Relaxed structures: NbW2Mo3

One point defect at a time was put into NbW2Mo3: W-on-Mo antisite (next to 4 Mo and 4 W); W vacancy; Mo-on-W antisite. The perfect cell has 36 atoms. Its lattice was held, and the atoms relaxed.

NbW2Mo3 (Cmmm), relaxed in PBEsol:
{"group": "Cmmm", "cell": {"a": 4.477, "b": 9.495, "c": 4.45}, "sites": [["Mo", "2c", 0, 0.5, 0.5], ["Mo", "4j", 0, 0.1678, 0.5], ["Nb", "2a", 0, 0, 0], ["W", "4i", 0, 0.3317, 0]]}

NbW2Mo3 (Cmmm), relaxed in r2SCAN+rVV10:
{"group": "Cmmm", "cell": {"a": 4.491, "b": 9.531, "c": 4.471}, "sites": [["Mo", "2c", 0, 0.5, 0.5], ["Mo", "4j", 0, 0.1679, 0.5], ["Nb", "2a", 0, 0, 0], ["W", "4i", 0, 0.3315, 0]]}

A neutral W-on-Mo antisite (next to 4 Mo and 4 W) in NbW2Mo3 (Cmmm), 36-atom cell, relaxed in r2SCAN:
{"group": "Immm", "cell": {"a": 8.963, "b": 9.554, "c": 13.507}, "sites": [["Mo", "2b", 0, 0.5, 0.5], ["Mo", "4g", 0, 0.332, 0], ["Mo", "4h", 0, 0.1678, 0.5], ["Mo", "4i", 0, 0, 0.3335], ["Mo", "4j", 0, 0.5, 0.1668], ["Mo", "8l", 0, 0.168, 0.1667], ["Mo", "8l", 0, 0.3321, 0.3333], ["Nb", "4f", 0.2499, 0.5, 0], ["Nb", "8m", 0.2498, 0, 0.1665], ["W", "2a", 0, 0, 0], ["W", "8n", 0.2499, 0.3313, 0.5], ["W", "16o", 0.2499, 0.1685, 0.3333]]}

A neutral W-on-Mo antisite (next to 4 Mo and 4 W) in NbW2Mo3 (Cmmm), 36-atom cell, relaxed in PBEsol:
{"group": "Immm", "cell": {"a": 8.901, "b": 9.495, "c": 13.43}, "sites": [["Mo", "2d", 0, 0.5, 0], ["Mo", "4g", 0, 0.1676, 0], ["Mo", "4h", 0, 0.3323, 0.5], ["Mo", "4i", 0, 0, 0.1665], ["Mo", "4j", 0, 0.5, 0.3332], ["Mo", "8l", 0, 0.1679, 0.3333], ["Mo", "8l", 0, 0.3323, 0.1667], ["Nb", "4e", 0.2499, 0.5, 0.5], ["Nb", "8m", 0.2499, 0, 0.3334], ["W", "2c", 0, 0, 0.5], ["W", "8n", 0.2498, 0.3315, 0], ["W", "16o", 0.2499, 0.1682, 0.1667]]}

A neutral W-on-Mo antisite (next to 4 Mo and 4 W) in NbW2Mo3 (Cmmm), 36-atom cell, relaxed in r2SCAN+rVV10:
{"group": "Immm", "cell": {"a": 8.942, "b": 9.531, "c": 13.473}, "sites": [["Mo", "2d", 0, 0.5, 0], ["Mo", "4g", 0, 0.1678, 0], ["Mo", "4h", 0, 0.3321, 0.5], ["Mo", "4i", 0, 0, 0.1665], ["Mo", "4j", 0, 0.5, 0.3332], ["Mo", "8l", 0, 0.168, 0.3333], ["Mo", "8l", 0, 0.3321, 0.1667], ["Nb", "4e", 0.2499, 0.5, 0.5], ["Nb", "8m", 0.2498, 0, 0.3335], ["W", "2c", 0, 0, 0.5], ["W", "8n", 0.2499, 0.3313, 0], ["W", "16o", 0.2499, 0.1684, 0.1667]]}

A neutral W vacancy in NbW2Mo3 (Cmmm), 36-atom cell, relaxed in r2SCAN:
{"group": "Imm2", "cell": {"a": 8.963, "b": 13.507, "c": 9.554}, "sites": [["Mo", "4c", 0.2478, 0, 0.6717], ["Mo", "4c", 0.249, 0.5, 0.501], ["Mo", "4c", 0.2496, 0.5, 0.8342], ["Mo", "8e", 0.2488, 0.1658, 0.1672], ["Mo", "8e", 0.2493, 0.3328, 0.0007], ["Mo", "8e", 0.2496, 0.3344, 0.3308], ["Nb", "2a", 0, 0, 0.5028], ["Nb", "2b", 0, 0.5, 0.0008], ["Nb", "4d", 0, 0.1593, 0.9934], ["Nb", "4d", 0, 0.3333, 0.5004], ["W", "2a", 0, 0, 0.1725], ["W", "2b", 0, 0.5, 0.3312], ["W", "2b", 0, 0.5, 0.6684], ["W", "4d", 0, 0.1675, 0.3307], ["W", "4d", 0, 0.1678, 0.6685], ["W", "4d", 0, 0.3319, 0.8317], ["W", "4d", 0, 0.3327, 0.1674]]}

A neutral W vacancy in NbW2Mo3 (Cmmm), 36-atom cell, relaxed in PBEsol:
{"group": "Imm2", "cell": {"a": 8.901, "b": 13.43, "c": 9.495}, "sites": [["Mo", "4c", 0.248, 0, 0.3288], ["Mo", "4c", 0.2494, 0.5, 0.4996], ["Mo", "4c", 0.2497, 0.5, 0.1658], ["Mo", "8e", 0.2488, 0.1657, 0.8329], ["Mo", "8e", 0.2495, 0.333, 0.9993], ["Mo", "8e", 0.2497, 0.3345, 0.6689], ["Nb", "2a", 0, 0, 0.497], ["Nb", "2b", 0, 0.5, 0.9991], ["Nb", "4d", 0, 0.16, 0.006], ["Nb", "4d", 0, 0.3333, 0.4996], ["W", "2a", 0, 0, 0.8283], ["W", "2b", 0, 0.5, 0.3321], ["W", "2b", 0, 0.5, 0.6686], ["W", "4d", 0, 0.1672, 0.6688], ["W", "4d", 0, 0.1675, 0.3315], ["W", "4d", 0, 0.332, 0.1681], ["W", "4d", 0, 0.3325, 0.8328]]}

A neutral W vacancy in NbW2Mo3 (Cmmm), 36-atom cell, relaxed in r2SCAN+rVV10:
{"group": "Imm2", "cell": {"a": 8.942, "b": 13.473, "c": 9.531}, "sites": [["Mo", "4c", 0.2475, 0.5, 0.3282], ["Mo", "4c", 0.2492, 0, 0.4992], ["Mo", "4c", 0.2496, 0, 0.1658], ["Mo", "8e", 0.2488, 0.3342, 0.8328], ["Mo", "8e", 0.2493, 0.1673, 0.9993], ["Mo", "8e", 0.2496, 0.1656, 0.6692], ["Nb", "2a", 0, 0, 0.9992], ["Nb", "2b", 0, 0.5, 0.4973], ["Nb", "4d", 0, 0.1666, 0.4996], ["Nb", "4d", 0, 0.3409, 0.0067], ["W", "2a", 0, 0, 0.3316], ["W", "2a", 0, 0, 0.6687], ["W", "2b", 0, 0.5, 0.8275], ["W", "4d", 0, 0.1673, 0.8326], ["W", "4d", 0, 0.1681, 0.1682], ["W", "4d", 0, 0.3323, 0.3314], ["W", "4d", 0, 0.3325, 0.6692]]}

A neutral Mo-on-W antisite in NbW2Mo3 (Cmmm), 36-atom cell, relaxed in r2SCAN:
{"group": "Imm2", "cell": {"a": 8.963, "b": 13.507, "c": 9.554}, "sites": [["Mo", "2a", 0, 0, 0.8318], ["Mo", "4c", 0.2499, 0, 0.6682], ["Mo", "4c", 0.2499, 0.5, 0.8321], ["Mo", "4c", 0.2499, 0.5, 0.5], ["Mo", "8e", 0.2498, 0.3332, 0.3319], ["Mo", "8e", 0.25, 0.1666, 0.1678], ["Mo", "8e", 0.25, 0.1667, 0.5001], ["Nb", "2a", 0, 0, 0.5], ["Nb", "2b", 0, 0.5, 0.0001], ["Nb", "4d", 0, 0.1662, 0.9996], ["Nb", "4d", 0, 0.3333, 0.5], ["W", "2a", 0, 0, 0.1691], ["W", "2b", 0, 0.5, 0.3314], ["W", "2b", 0, 0.5, 0.6685], ["W", "4d", 0, 0.1666, 0.6688], ["W", "4d", 0, 0.1666, 0.3314], ["W", "4d", 0, 0.3331, 0.8314], ["W", "4d", 0, 0.3333, 0.1684]]}

A neutral Mo-on-W antisite in NbW2Mo3 (Cmmm), 36-atom cell, relaxed in PBEsol:
{"group": "Imm2", "cell": {"a": 8.901, "b": 13.43, "c": 9.495}, "sites": [["Mo", "2b", 0, 0.5, 0.168], ["Mo", "4c", 0.2498, 0.5, 0.332], ["Mo", "4c", 0.2499, 0, 0.1677], ["Mo", "4c", 0.25, 0.5, 0.0001], ["Mo", "8e", 0.2498, 0.1667, 0.6678], ["Mo", "8e", 0.25, 0.3334, 0.8324], ["Mo", "8e", 0.25, 0.3333, 0.4999], ["Nb", "2a", 0, 0, 0.9999], ["Nb", "2b", 0, 0.5, 0.4999], ["Nb", "4d", 0, 0.1667, 0.5], ["Nb", "4d", 0, 0.3338, 0.0005], ["W", "2a", 0, 0, 0.3318], ["W", "2a", 0, 0, 0.6684], ["W", "2b", 0, 0.5, 0.8313], ["W", "4d", 0, 0.1667, 0.8318], ["W", "4d", 0, 0.1668, 0.1683], ["W", "4d", 0, 0.3334, 0.6683], ["W", "4d", 0, 0.3335, 0.3315]]}

A neutral Mo-on-W antisite in NbW2Mo3 (Cmmm), 36-atom cell, relaxed in r2SCAN+rVV10:
{"group": "Imm2", "cell": {"a": 8.942, "b": 13.473, "c": 9.531}, "sites": [["Mo", "2b", 0, 0.5, 0.1682], ["Mo", "4c", 0.2498, 0.5, 0.3318], ["Mo", "4c", 0.2499, 0, 0.1678], ["Mo", "4c", 0.25, 0, 0.5], ["Mo", "8e", 0.2498, 0.1668, 0.668], ["Mo", "8e", 0.25, 0.3334, 0.8322], ["Mo", "8e", 0.25, 0.1667, 0.9999], ["Nb", "2a", 0, 0, 0.9999], ["Nb", "2b", 0, 0.5, 0.5], ["Nb", "4d", 0, 0.1667, 0.5], ["Nb", "4d", 0, 0.3338, 0.0004], ["W", "2a", 0, 0, 0.3316], ["W", "2a", 0, 0, 0.6686], ["W", "2b", 0, 0.5, 0.831], ["W", "4d", 0, 0.1667, 0.8316], ["W", "4d", 0, 0.1668, 0.1685], ["W", "4d", 0, 0.3334, 0.6685], ["W", "4d", 0, 0.3334, 0.3313]]}
